Relaxed structures: ScFe4Si2

One point defect at a time was put into ScFe4Si2: Si vacancy; Si-on-Fe antisite. The perfect cell has 28 atoms. Its lattice was held, and the atoms relaxed.

A neutral Si vacancy in ScFe4Si2 (P42/mnm), 28-atom cell, spin-polarized, relaxed in PBEsol:
{"group": "Imm2", "cell": {"a": 7.409, "b": 9.609, "c": 9.609}, "sites": [["Fe", "4d", 0, 0.2183, 0.6379], ["Fe", "4d", 0, 0.2217, 0.3704], ["Fe", "4d", 0, 0.2769, 0.1338], ["Fe", "4d", 0, 0.2787, 0.8711], ["Fe", "8e", 0.2421, 0.1271, 0.7743], ["Fe", "8e", 0.2494, 0.3686, 0.7226], ["Sc", "2a", 0, 0, 0.9835], ["Sc", "2b", 0, 0.5, 0.5019], ["Sc", "4c", 0.242, 0, 0.5024], ["Si", "2a", 0, 0, 0.2785], ["Si", "2b", 0, 0.5, 0.2166], ["Si", "2b", 0, 0.5, 0.7877], ["Si", "8e", 0.2499, 0.2831, 0.499]]}

A neutral Si-on-Fe antisite in ScFe4Si2 (P42/mnm), 28-atom cell, spin-polarized, relaxed in PBEsol (doubtful):
28
Lattice="0 0 -7.4089 0 -6.7943 -3.7045 -6.7943 0 3.7045" pbc="T T T"
Si -1.464 -5.307 -9.275
Fe -2.706 -5.797 -7.409
Si -4.818 -5.06 -7.409
Fe -0.941 -4.019 -7.409
Si -1.945 -1.956 -7.409
Fe -6.147 -4.409 -5.604
Fe -2.383 -0.608 -5.582
Fe -4.374 -6.173 -5.501
Si -1.464 -5.307 -5.543
Sc -3.404 -3.393 -5.547
Fe -0.614 -2.388 -5.535
Sc -6.787 -6.785 -3.704
Fe -2.818 -5.815 -3.704
Si -4.906 -4.824 -3.704
Fe -1.094 -3.985 -3.704
Fe -5.769 -2.743 -3.704
Si -1.977 -1.882 -3.704
Fe -4.018 -0.924 -3.704
Fe -4.374 -6.173 -1.908
Sc -3.404 -3.393 -1.862
Fe -0.614 -2.388 -1.874
Si -5.321 -1.408 -1.898
Fe -6.147 -4.409 -1.805
Fe -2.383 -0.608 -1.827
Si -5.789 -2.83 0
Fe -4.07 -1.122 0
Sc -0.067 -0.007 0
Si -5.321 -1.408 1.898
